Relaxed structures: CuGaSe2

A uniaxial stress strained CuGaSe2 along [001]. Positive strain is tensile. The atoms and the rest of the lattice relaxed, so that the only stress is the imposed one.

CuGaSe2 (I-42d), -1% uniaxial strain along [001], relaxed in PBEsol:
{"group": "I-42d", "cell": {"a": 5.59, "c": 10.967}, "sites": [["Cu", "4a", 0, 0, 0], ["Ga", "4b", 0, 0, 0.5], ["Se", "8d", 0.2421, 0.25, 0.125]]}

CuGaSe2 (I-42d), -0.5% uniaxial strain along [001], relaxed in PBEsol:
{"group": "I-42d", "cell": {"a": 5.579, "c": 11.022}, "sites": [["Cu", "4a", 0, 0, 0], ["Ga", "4b", 0, 0, 0.5], ["Se", "8d", 0.242, 0.25, 0.125]]}

CuGaSe2 (I-42d), +0.5% uniaxial strain along [001], relaxed in PBEsol:
{"group": "I-42d", "cell": {"a": 5.558, "c": 11.133}, "sites": [["Cu", "4a", 0, 0, 0], ["Ga", "4b", 0, 0, 0.5], ["Se", "8d", 0.2417, 0.25, 0.125]]}

CuGaSe2 (I-42d), +1% uniaxial strain along [001], relaxed in PBEsol:
{"group": "I-42d", "cell": {"a": 5.548, "c": 11.188}, "sites": [["Cu", "4a", 0, 0, 0], ["Ga", "4b", 0, 0, 0.5], ["Se", "8d", 0.2416, 0.25, 0.125]]}

CuGaSe2 (I-42d), +1% uniaxial strain along [001], other dimensions held, relaxed in PBEsol:
{"group": "I-42d", "cell": {"a": 5.569, "c": 11.188}, "sites": [["Cu", "4a", 0, 0, 0], ["Ga", "4b", 0, 0, 0.5], ["Se", "8d", 0.2418, 0.25, 0.125]]}
